Relaxed structures: TiSi

Films of TiSi with (100) faces were cut to different thicknesses. Each has the bulk's composition, and bare surfaces. The in-plane lattice was held at the bulk's, and all atoms relaxed.

The (100) surface of TiSi (Pnma), 6.5 Å film, relaxed in PBE (VASP):
8
Lattice="3.647 0 0 0 5.0068 0 0 0 18.571" pbc="T T F"
Ti 0.912 1.914 6.863
Si 0.912 4.358 7.149
Si 2.735 0.643 7.968
Ti 2.735 3.098 8.794
Ti 0.912 0.595 9.777
Si 0.912 3.147 10.603
Si 2.735 1.855 11.422
Ti 2.735 4.417 11.709

The (100) surface of TiSi (Pnma), 9.8 Å film, relaxed in PBE (VASP):
12
Lattice="3.647 0 0 0 5.0068 0 0 0 21.84" pbc="T T F"
Ti 0.912 1.947 6.841
Si 0.912 4.392 7.153
Si 2.735 0.695 7.951
Ti 2.735 3.132 8.795
Ti 0.912 0.646 9.764
Si 0.912 3.22 10.627
Si 2.735 1.787 11.213
Ti 2.735 4.361 12.076
Ti 0.912 1.874 13.045
Si 0.912 4.312 13.889
Si 2.735 0.615 14.687
Ti 2.735 3.06 14.999

The (100) surface of TiSi (Pnma), 13.1 Å film, relaxed in PBE (VASP):
16
Lattice="3.647 0 0 0 5.0068 0 0 0 25.1089" pbc="T T F"
Ti 0.912 1.924 6.844
Si 0.912 4.366 7.163
Si 2.735 0.671 7.951
Ti 2.735 3.107 8.793
Ti 0.912 0.634 9.77
Si 0.912 3.21 10.621
Si 2.735 1.766 11.21
Ti 2.735 4.35 12.068
Ti 0.912 1.847 13.041
Si 0.912 4.269 13.899
Si 2.735 0.707 14.488
Ti 2.735 3.138 15.339
Ti 0.912 0.603 16.316
Si 0.912 3.174 17.158
Si 2.735 1.862 17.946
Ti 2.735 4.427 18.265
